MgSnGeSiN4 (P1)

MgSnGeSiN4 was built from Mg2GeSiN4 (Pc; itself made from MgGeN2 by substitution) by replacing 50% of the Mg by Sn in an ordered pattern.

The geometry is from PBE (VASP, 520 eV cutoff). Single-point runs followed with the hybrid PBE0@PBE (GPAW). Values from the machine-learned potential SevenNet-0 follow a separate relaxation.

Computing times, on virtual CPUs of a shared server
Method | k-points | One run
PBE (VASP) | 5×4×4 | not given
GLLB-SC (GPAW) | 5×4×4 | 3.1 min on 4 CPUs
PBE0@PBE (GPAW) | 3×2×3 | 3.9 min on 4 CPUs
SevenNet-0 | n/a | under 1 s on 1 CPU
One run is the wall time to compute the 16-atom cell from scratch, at fixed geometry with those k-points, plus any analysis of its bands, orbitals and charges, which differs between methods.

The PBE0@PBE k-mesh misses a band edge, which was reached by a step of 0.22 eV along the PBE bands.

Band gap (eV): PBE gives 1.63, PBE0@PBE gives 3.12
Formation energy (eV/atom): PBE gives −0.392, SevenNet-0 gives −0.448
Volume per atom (Å³): PBE gives 12.92, SevenNet-0 gives 12.97
Bulk modulus (GPa): SevenNet-0 gives 107

In PBE the gap is indirect; the valence edge is mainly N p.

At 0 K, SevenNet-0 finds no imaginary vibration at the zone centre.

The crystal is triclinic (P1). Its primitive cell in POSCAR format:
MgSnGeSiN4
1.0
5.4805 0.0381 0.0098
0.0496 6.8724 -0.0112
0.0108 -0.0089 5.4874
N Sn Mg Si Ge
8 2 2 2 2
Direct
0.5207 0.9123 0.616
0.8853 0.592 0.4018
0.0439 0.3847 0.9024
0.3952 0.0714 0.1191
0.3414 0.3388 0.4909
0.3437 0.6808 0.065
0.8223 0.8432 0.9975
0.8187 0.1784 0.4068
0.9527 0.8868 0.5942
0.4657 0.3723 0.9098
0.4989 0.6307 0.4104
0.0077 0.1153 0.0893
0.5061 0.8764 0.9421
0.5057 0.1239 0.415
0.0077 0.624 0.0818
0.0043 0.3691 0.5581